La2Co2Al (P4/mbm)

The starting structure is that of La2Ni2In (Pbam), with Ni replaced by Co, and In replaced by Al.

VASP relaxed the atoms and the lattice in PBE, with PBE PAW potentials (Al, Co, La), a 520 eV cutoff, Gaussian smearing of 0.1 eV and 4×4×7 k-points along the computed cell's own vectors. The spins are collinear and spin–orbit coupling is left out, so no moment has an orbital part. An atom's moment is the part within a sphere round it, so the atoms' moments needn't add up to the cell's. In a test, a search of spin orders like the one below ended with antiparallel spins for three in four known antiferromagnets, and with parallel ones for seven in eight ferromagnets.

Computing times, on virtual CPUs of a shared Intel Xeon server
Method | k-points | Work | Runs | Total CPU time
PBE (VASP) | 4×4×7 | 1 cell of 10 atoms, relaxed | 13 | 9.5 h
A total includes any relaxation, mostly from another method's geometry, and further runs for band edges, spin states, other properties or references, whose cells and meshes can differ.

A machine-learned potential finds that the relaxed structure, once disturbed, distorts and gains about 71 meV per atom or more. The PBE formation energy is against the pure elements, each relaxed by the same method, and has no fitted corrections. In a test on known compounds, such values lay typically 0.05 eV per atom from measured enthalpies, and over 0.18 in one case of ten. It doesn't show whether the crystal is stable against other compounds.

The crystal is tetragonal, P4/mbm (No. 127), with a = 7.073 Å, c = 4.169 Å. These and the sites are of the conventional cell, and the computed one has 10 atoms.

Element | Site | Position | Spin moment in PBE (μB)
Al | 2a | 0, 0, 0 | 0.00
Co | 4g | 0.1149, 0.3851, 0 | 0.18
La | 4h | 0.3142, 0.1858, 1/2 | −0.02

Net spin moment of the 10-atom cell: PBE gives 0.46 μB
Formation energy: PBE gives −0.180 eV/atom
Volume: PBE gives 20.86 Å³ per atom

In PBE the state given has parallel spins, and no gap or one of under 0.1 eV. Its spins started with sizes of 2.5 μB on Co. The crystal was first relaxed from a start with parallel spins, and two other patterns of signs were then tried at that geometry. The first state is the one given. The nearest other had antiparallel spins that cancel, and lay within 1 meV per atom of Co of it, above or below. So small a difference leaves the true order open. The relaxation kept the symmetry of the atoms and their starting spins. Any distortions of under 0.02 Å were then averaged out. The crystal started in the space group Pbam and ended in P4/mbm.